Co2VSi2 (I4/mmm)

This crystal was modelled from Co2ZrSi2 (I4/mmm) by replacing Zr by V.

Our DFT code relaxed the cell in r2SCAN, with our DFT code's soft PAW datasets, plane waves to 500 eV, Gaussian smearing of 0.1 eV. That geometry also served for RPA@r2SCAN (VASP). A copy was also relaxed with the hybrid HSE06 (our DFT code) and PBEsol (our DFT code).

Computing times, on virtual CPUs of a shared AMD EPYC server
Method | k-points | One run
r2SCAN (our DFT code) | 11×11×11 | 35 s on 1 CPU
r2SCAN (VASP) | 11×11×11 | not given
PBEsol (our DFT code) | 11×11×11 | 28 s on 1 CPU
r2SCAN+SOC (VASP) | 11×11×11 | not given
LAK (VASP) | 11×11×11 | not given
MS1 (VASP) | 11×11×11 | not given
HSE06 (our DFT code) | 9×9×9 | 36 s on 4 CPUs
RPA@r2SCAN (VASP) | n/a | not given
PBEsol+DMFT (w2dynamics) | 16×16×16 | not given
One run is the wall time to compute the 5-atom cell from scratch, at fixed geometry with those k-points, plus any analysis of its bands, orbitals and charges, which differs between methods. The RPA's time for a cell covers about twenty starts of its program, on the primitive cell and several k-meshes, which count as one run. DMFT's k-points and times are for primitive cells, which can have fewer atoms, and one run covers its bands and all the iterations of its loop.

The properties listed below are for a state with no moment on Co. The RPA's numerical error is about 5 meV per atom in a crystal with a clear gap and 15 in one without, or at times three times that, so it doesn't resolve smaller differences. Its formation energies count from magnetic elements whose own energies can be 0.1 to 0.2 eV per atom off. HSE06 tends to make a metal's bands too wide and its moments too large, so a GGA is often nearer to measurement. The density of states is a broadened average over interpolated bands, and can be 20% or more from the value at the Fermi level itself. A review of the runs doubts the formation energy, density of states, bulk modulus and shear modulus from HSE06 (our DFT code), LAK (VASP), r2SCAN (our DFT code) and r2SCAN+SOC (VASP), as a missing or small moment may come from starting with too little spin, or none.

The crystal is tetragonal (I4/mmm). Its primitive cell in fractional coordinates:
a, b, c = 3.541, 3.541, 5.442 Å; α, β, γ = 108.98°, 71.02°, 90°
Si 0.3829 0.6171 0.2343
Si 0.6171 0.3829 0.7657
Co 0.75 0.75 0.5
Co 0.25 0.25 0.5
V 0 0 0

At 0 K, PBEsol finds no imaginary vibration at the zone centre.

Property | r2SCAN | HSE06 | PBEsol | RPA@r2SCAN
Formation energy (eV/atom) | −0.259 | −0.157 | −0.399 | −0.222
Volume per atom (Å³) | 12.11 | 11.91 | 12.04 | n/a
Bulk modulus (GPa) | 204 | 213 | 205 | n/a
Density of states at E_F (states/eV per atom) | 0.58 | 0.35 | 0.71 | n/a
Shear modulus (GPa) | 87 | 91 | 82 | n/a
Debye temperature from elasticity (K) | 545 | 556 | 528 | n/a
Highest phonon at Γ (cm⁻¹) | n/a | 587 | 590 | n/a

It has no band gap in r2SCAN, and the states at the Fermi level are mainly V d and Co d. It has none in HSE06 either. Dynamical mean-field theory (PBEsol+DMFT in w2dynamics; U = 7.3 eV and J = 0.88 eV on Co d; U = 4.9 eV and J = 0.64 eV on V d) describes the paramagnet at 600 K. Such results depend on U and J. The paramagnet is a Fermi liquid. It has a mass enhancement of 1.6 and unscreened d moments of up to 0.7 μB.